Relaxed structures: GeC7

One point defect at a time was put into GeC7: C vacancy (next to 4 C); C vacancy (next to 3 C and 1 Ge); Li interstitial. The perfect cell has 32 atoms. Its lattice was held, and the atoms relaxed.

A neutral C vacancy (next to 4 C) in GeC7 (P-43m), 32-atom cell, relaxed in LDA (GPAW):
{"group": "I-42m", "cell": {"a": 7.637, "c": 7.637}, "sites": [["C", "2b", 0, 0, 0.5], ["C", "4c", 0, 0.5, 0], ["C", "8i", 0.0999, 0.0999, 0.1692], ["C", "8i", 0.123, 0.123, 0.6227], ["C", "16j", 0.0006, 0.2506, 0.7359], ["C", "16j", 0.1097, 0.3833, 0.8659], ["Ge", "8i", 0.2259, 0.2259, 0.0021]]}

A neutral C vacancy (next to 3 C and 1 Ge) in GeC7 (P-43m), 32-atom cell, relaxed in LDA (GPAW):
{"group": "R3m", "cell": {"a": 10.8, "c": 6.614}, "sites": [["C", "9b", 0.0751, 0.1502, 0.9356], ["C", "9b", 0.093, 0.1861, 0.1815], ["C", "9b", 0.1607, 0.0804, 0.8359], ["C", "9b", 0.1674, 0.3348, 0.5629], ["C", "9b", 0.171, 0.0855, 0.5792], ["C", "18c", 0.0043, 0.2503, 0.5021], ["C", "18c", 0.0186, 0.264, 0.2632], ["Ge", "3a", 0, 0, 0.38], ["Ge", "9b", 0.1674, 0.3348, 0.8387]]}

A neutral Li interstitial in GeC7 (P-43m), 32-atom cell, relaxed in LDA (GPAW):
{"group": "I-42m", "cell": {"a": 7.637, "c": 7.637}, "sites": [["C", "8f", 0, 0.2559, 0], ["C", "8g", 0, 0.2524, 0.5], ["C", "8i", 0.1393, 0.1393, 0.3891], ["C", "8i", 0.1393, 0.1393, 0.8769], ["C", "8i", 0.2492, 0.2492, 0.2469], ["C", "16j", 0.1356, 0.3636, 0.1124], ["Ge", "4d", 0, 0.5, 0.25], ["Ge", "4e", 0, 0, 0.2651], ["Li", "2a", 0, 0, 0]]}
